Tetragonal Ta4MnP from first principles

The starting structure is that of Ta4CoP (P4/mcc), with Co replaced by Mn.

VASP relaxed the atoms and the lattice in PBE, with PBE PAW potentials (P, Mn_pv, Ta_pv), a 520 eV cutoff, Gaussian smearing of 0.1 eV and 5×4×2 k-points along the computed cell's own vectors. The spins are collinear and spin–orbit coupling is left out, so no moment has an orbital part. An atom's moment is the part within a sphere round it, so the atoms' moments needn't add up to the cell's. In a test, such moments on V to Ni lay typically 0.2 to 0.4 μB from measured ordered moments. In a test, a search of spin orders like the one below ended with antiparallel spins for three in four known antiferromagnets, and with parallel ones for seven in eight ferromagnets.

Computing times, on virtual CPUs of a shared server
Method | k-points | Work | Runs | Total CPU time
PBE (VASP) | 5×4×2 | 1 cell of 24 atoms, relaxed | 9 | 6.2 h
A total includes any relaxation, mostly from another method's geometry, and further runs for band edges, spin states, other properties or references, whose cells and meshes can differ.

The PBE formation energy is against the pure elements, each relaxed by the same method, and has no fitted corrections. In a test on known compounds, such values lay typically 0.05 eV per atom from measured enthalpies, and over 0.18 in one case of ten. It doesn't show whether the crystal is stable against other compounds.

Property | Method and value
Net spin moment of the 24-atom cell | PBE gives 0.00 μB
Formation energy | PBE gives −0.352 eV/atom
Volume | PBE gives 16.01 Å³ per atom

In PBE the state given has antiparallel spins that cancel, and no gap or one of under 0.1 eV. Its spins started with sizes of 4 μB on Mn. The cell was doubled to hold this order. The crystal was first relaxed from a start with parallel spins, and two other patterns of signs were then tried at that geometry. The lower lay 6 meV per atom of Mn below the first state, so it was relaxed in its turn and is the one given. The first had parallel spins, with a net moment of 2.91 μB for this cell. So small a difference leaves the true order open. The relaxation kept the symmetry of the atoms and their starting spins. Any distortions of under 0.02 Å were then averaged out.

The crystal is tetragonal (P4/mcc). Its 24-atom cell in extended XYZ format, in Å:
24
Lattice="0 0 5.0707 6.1555 0 0 0 12.3111 0" pbc="T T T"
P 3.078 3.078 1.268
P 3.078 3.078 3.803
P 3.078 9.233 1.268
P 3.078 9.233 3.803
Mn 0 0 1.268
Mn 0 0 3.803
Mn 0 6.156 1.268
Mn 0 6.156 3.803
Ta 4.109 0.976 2.535
Ta 2.046 5.179 2.535
Ta 5.179 4.109 2.535
Ta 0.976 2.046 2.535
Ta 2.046 0.976 0
Ta 4.109 5.179 0
Ta 0.976 4.109 0
Ta 5.179 2.046 0
Ta 4.109 7.132 2.535
Ta 2.046 11.335 2.535
Ta 5.179 10.265 2.535
Ta 0.976 8.202 2.535
Ta 2.046 7.132 0
Ta 4.109 11.335 0
Ta 0.976 10.265 0
Ta 5.179 8.202 0

Spin moments in μB, in the same order of atoms:
PBE: 0.00 0.00 0.00 0.00 0.82 0.82 −0.82 −0.82 −0.02 0.02 0.01 −0.01 −0.02 0.02 0.01 −0.01 0.02 −0.02 −0.01 0.01 0.02 −0.02 −0.01 0.01